Crystal record: BaCuZn2 (R3m)

The starting structure is a calculated one from the Alexandria database (agm003189774).

Our DFT code relaxed the cell in r2SCAN, with our DFT code's soft PAW datasets, plane waves to 500 eV, Gaussian smearing of 0.1 eV. A copy was also relaxed with the hybrid HSE06 (our DFT code).

Computing times, on virtual CPUs of a shared AMD EPYC server
Method | k-points | One run
r2SCAN (our DFT code) | 10×10×10 | 80 s on 1 CPU
OFR2 (VASP) | 10×10×10 | not given
r2SCAN+SOC (our DFT code) | 10×10×10 | 1.8 min on 2 CPUs
HISS (our DFT code) | 8×8×8 | 49 s on 6 CPUs
HSE06 (our DFT code) | 8×8×8 | 52 s on 6 CPUs
One run is the wall time to compute the 4-atom cell from scratch, at fixed geometry with those k-points, plus any analysis of its bands, orbitals and charges, which differs between methods.

The plasma energy is the unscreened one, from the bands' slopes on the Fermi surface, which was sampled on a fine grid of its own, and not on the k-mesh. It is not the plasmon's energy, which is shifted by transitions between bands. Among metals that have been measured, Drude fits to optical data mostly come within 10% of such values for simple and noble metals. They are up to about 40% lower for transition metals and their compounds, and lower still for strongly correlated ones. The mean over directions is a root mean square, and can be far from the value in any one direction: here the values in the basal plane and along c differ by a factor of up to 2.2. The resistivity is only the part that phonons cause in a perfect, ordered crystal, by the Boltzmann equation with harmonic phonons and no thermal expansion. In tests, half of 74 compounds measured 1.1 to 2 times r2SCAN's value, or 1.2 to 2.1 times PBEsol's, in part from their defects. A quarter measured more, carbides often several times as much, and a few about a third less than was computed. The mean over directions is the inverse of the mean conductivity, and is near a polycrystal's value. HSE06 tends to make a metal's bands too wide and its moments too large, so a GGA is often nearer to measurement.

Property | r2SCAN | HSE06
Formation energy (eV/atom) | −0.186 | −0.170
Volume per atom (Å³) | 23.47 | 24.52
Resistivity from phonons at 300 K (mean over directions), in μΩ cm | 29.0 | n/a
Drude plasma energy (mean over directions), in eV | 5.12 | n/a

It has no band gap in r2SCAN. It has none in HISS or HSE06 either.

At 0 K, r2SCAN finds no imaginary vibration in a supercell of 256 atoms.

The crystal is trigonal (R3m). Its primitive cell in POSCAR format:
BaCuZn2
1.0
2.1686 3.7561 0
-2.1686 3.7561 0
0 -2.5041 5.7634
Cu Zn Ba
1 2 1
Direct
0.813 0.813 0.4391
0.4922 0.4922 0.4767
0.1859 0.1859 0.5577
0.9989 0.9989 0.9968